Tetragonal SrGaNO2 from first principles

This crystal was built from SrFeNO2 (P4/mmm; itself made from SrFeO3 by substitution) by replacing Fe by Ga.

How was it computed?
We optimised the atoms and lattice with plane-wave PBE in VASP, keeping the symmetry. For comparison we relaxed it with the machine-learned potential PET-OMat-S.

Computing times, on virtual CPUs of a shared server
Method | k-points | One run
PBE (VASP) | 10×10×11 | 84 s on 1 CPU
r2SCAN (VASP) | 10×10×11 | 4.1 min on 1 CPU
PET-OMat-S | n/a | under 1 s on 1 CPU
One run is the wall time to compute the 5-atom cell from scratch, at fixed geometry with those k-points, plus any analysis of its bands, orbitals and charges, which differs between methods.

The density of states is a broadened average over interpolated bands, and can be 20% or more from the value at the Fermi level itself.

Where are the atoms?
Tetragonal, P4/mmm (No. 123), with a = 4.048 Å, c = 3.873 Å
N 1c (1/2, 1/2, 0)
O 2e (0, 1/2, 1/2)
Ga 1d (1/2, 1/2, 1/2)
Sr 1a (0, 0, 0)

What does the calculation predict?
Property | PBE | PET-OMat-S
Formation energy (eV/atom) | −1.033 | n/a
Volume per atom (Å³) | 12.69 | 12.88
Bulk modulus (GPa) | n/a | 117
Density of states at E_F (states/eV per atom) | 1.05 | n/a

It has no band gap in PBE, and the states at the Fermi level are mainly N p and O p.

What is known of its stability?
At 0 K, PET-OMat-S finds it unstable, with imaginary vibration in a supercell of 40 atoms (down to 78i cm⁻¹).